Crystal record: BaAu2Al3 (P6/mmm)

This crystal was built from BaCu2Al3 (P6/mmm) by replacing Cu by Au.

How was it computed?
Our DFT code relaxed the cell in r2SCAN, with our DFT code's soft PAW datasets, plane waves to 500 eV, Gaussian smearing of 0.1 eV. A copy was also relaxed with PBEsol (our DFT code).

Computing times, on virtual CPUs of a shared AMD EPYC server
Method | k-points | One run
r2SCAN (our DFT code) | 7×7×9 | 38 s on 1 CPU
PBEsol (our DFT code) | 7×7×9 | 20 s on 1 CPU
rMGGAC (VASP) | 7×7×9 | not given
SCAN (GPAW) | 7×7×9 | not given
HSE06 (our DFT code) | 6×6×7 | 42 s on 4 CPUs
One run is the wall time to compute the 6-atom cell from scratch, at fixed geometry with those k-points, plus any analysis of its bands, orbitals and charges, which differs between methods.

The plasma energy is the unscreened one, from the bands' slopes on the Fermi surface, which was sampled on a fine grid of its own, and not on the k-mesh. It is not the plasmon's energy, which is shifted by transitions between bands. Among metals that have been measured, Drude fits to optical data mostly come within 10% of such values for simple and noble metals. They are up to about 40% lower for transition metals and their compounds, and lower still for strongly correlated ones. The mean over directions is a root mean square. Spin-orbit coupling can matter with Au: in tests on metals with 5d elements, it lowered the plasma energy by 5% typically and 17% at most. The resistivity is only the part that phonons cause in a perfect, ordered crystal, by the Boltzmann equation with harmonic phonons and no thermal expansion. In tests, half of 74 compounds measured 1.1 to 2 times r2SCAN's value, or 1.2 to 2.1 times PBEsol's, in part from their defects. A quarter measured more, carbides often several times as much, and a few about a third less than was computed. Spin-orbit coupling is left out, and can matter with Au: in tests with Ta, W, Re, Ir and Pt, leaving it out put the resistivity 4 to 36% low. The mean over directions is the inverse of the mean conductivity, and is near a polycrystal's value.

What does the calculation predict?
Property | Method and value
Formation energy (eV/atom) | r2SCAN gives −0.538, PBEsol gives −0.531
Volume per atom (Å³) | r2SCAN gives 21.19, PBEsol gives 20.71
Resistivity from phonons at 300 K (mean over directions), in μΩ cm | r2SCAN gives 16.0, PBEsol gives 16.4
Drude plasma energy (mean over directions), in eV | r2SCAN gives 5.77, PBEsol gives 5.59

It has no band gap in r2SCAN. It has none in HSE06 either. BLYP in the program Quantum ESPRESSO disagrees on the volume per atom, giving 23.08 Å³.

What is known of its stability?
At 0 K, r2SCAN finds no imaginary vibration in a supercell of 72 atoms.

Where are the atoms?
The crystal is hexagonal (P6/mmm). Its primitive cell in POSCAR format:
BaAu2Al3
1.0
5.8634 0 0
-2.9317 5.0779 0
0 0 4.2707
Al Au Ba
3 2 1
Direct
0.5 0 0.5
0.5 0.5 0.5
0 0.5 0.5
0.3333 0.6667 0
0.6667 0.3333 0
0 0 0